Crystal record: LiRu2Tl (I4/mmm)

This crystal was derived from LiPd2Tl (I4/mmm) by replacing Pd by Ru.

The geometry is from PBE (GPAW, 550 eV cutoff) under symmetry constraints. Single-point runs followed with r2SCAN (GPAW). Values from the machine-learned potential SevenNet-l3i5 follow a separate relaxation.

Computing times, on virtual CPUs of a shared server
Method | k-points | One run
PBE (GPAW) | 11×11×11 | 5.4 min on 2 CPUs
r2SCAN (GPAW) | 11×11×11 | 7.5 min on 4 CPUs
SevenNet-l3i5 | n/a | under 1 s on 1 CPU
One run is the wall time to compute the 4-atom cell from scratch, at fixed geometry with those k-points, plus any analysis of its bands, orbitals and charges, which differs between methods.

The cell's proportions changed by 26% as it relaxed. A machine-learned potential finds that this structure, once disturbed, distorts and gains at least 62 meV per atom. The density of states is a broadened average over interpolated bands, and can be 20% or more from the value at the Fermi level itself. Bulk LiRu2Tl was computed with parallel spins. At its relaxed geometry under PBE, the lower of two antiparallel starts ends within 15 meV per magnetic atom, so the true order is left open.

The crystal is tetragonal (I4/mmm). Its primitive cell in POSCAR format:
LiRu2Tl
1.0
-1.9049 1.9049 4.3654
1.9049 -1.9049 4.3654
1.9049 1.9049 -4.3654
Li Ru Tl
1 2 1
Direct
0.5 0.5 0
0.75 0.25 0.5
0.25 0.75 0.5
0 0 0

Formation energy (eV/atom): PBE gives 0.432, SevenNet-l3i5 gives 0.414
Spin moment per atom (μB): PBE gives 0.53, r2SCAN gives 0.78
Volume per atom (Å³): PBE gives 15.84, SevenNet-l3i5 gives 15.66
Density of states at E_F (states/eV per atom): PBE gives 1.12, r2SCAN gives 0.64

It has no band gap in PBE, and the states at the Fermi level are mainly Ru d. All-electron WC in the program FLEUR disagrees on the spin moment per atom, giving 0.30 μB.

At 0 K, SevenNet-l3i5 finds it unstable, with imaginary vibration at the zone centre (down to 54i cm⁻¹). In PBE it is unstable against its elements.